Computed properties of BaGe7As6P6 (P-1)

BaGe7As6P6 was built from BaGe7P12 (R-3) by replacing 50% of the P by As in an ordered pattern.

Method
r2SCAN: meta-GGA DFT (VASP), gave the structure
HSE06: hybrid DFT (VASP), at the r2SCAN geometry

Computing times, on virtual CPUs of a shared AMD EPYC server
Method | k-points | One run
r2SCAN (VASP) | 3×3×3 | not given
r2SCAN (GPAW) | 3×3×3 | 3.4 min on 8 CPUs
revTPSS (VASP) | 3×3×3 | not given
SCAN+rVV10 (VASP) | 3×3×3 | not given
revPBE0 (VASP) | 2×2×2 | not given
HSE06 (VASP) | 2×2×2 | not given
One run is the wall time to compute the 20-atom cell from scratch, at fixed geometry with those k-points, plus any analysis of its bands, orbitals and charges, which differs between methods.

The formation energy's elemental references include orthorhombic P.

Structure
{"space_group": "P-1 (No. 2)", "abc_angstrom": [8.084, 8.141, 8.197], "angles": [105.73, 105.66, 106], "sites": [["P", "2i", 0.1344, 0.7153, 0.2794], ["As", "2i", 0.2605, 0.1296, 0.7093], ["As", "2i", 0.713, 0.2663, 0.1359], ["P", "2i", 0.2115, 0.256, 0.4869], ["P", "2i", 0.4864, 0.2121, 0.2597], ["As", "2i", 0.2449, 0.4819, 0.2086], ["Ge", "1h", 0.5, 0.5, 0.5], ["Ge", "2i", 0.6157, 0.079, 0.4477], ["Ge", "2i", 0.4482, 0.6171, 0.0746], ["Ge", "2i", 0.0732, 0.4415, 0.6117], ["Ba", "1a", 0, 0, 0]]}

Properties
Band gap (eV): r2SCAN gives 1.08, HSE06 gives 1.39
Formation energy (eV/atom): r2SCAN gives −0.201
Volume per atom (Å³): r2SCAN gives 23.16

In r2SCAN the gap is indirect; the valence edge is mainly As p and P p; the conduction edge is mainly Ge s and As p. revPBE0 typically makes a semiconductor's gap 0.6 eV too wide. The hybrid revPBE0 in the program VASP disagrees on the band gap, giving 2.06 eV.

Stability
At 0 K, the machine-learned potential SevenNet-l3i5 finds no imaginary vibration at the zone centre. Its r2SCAN energy of mixing from BaGe7P12 and BaGe7As12 in the R-3 structure is +14 meV/atom.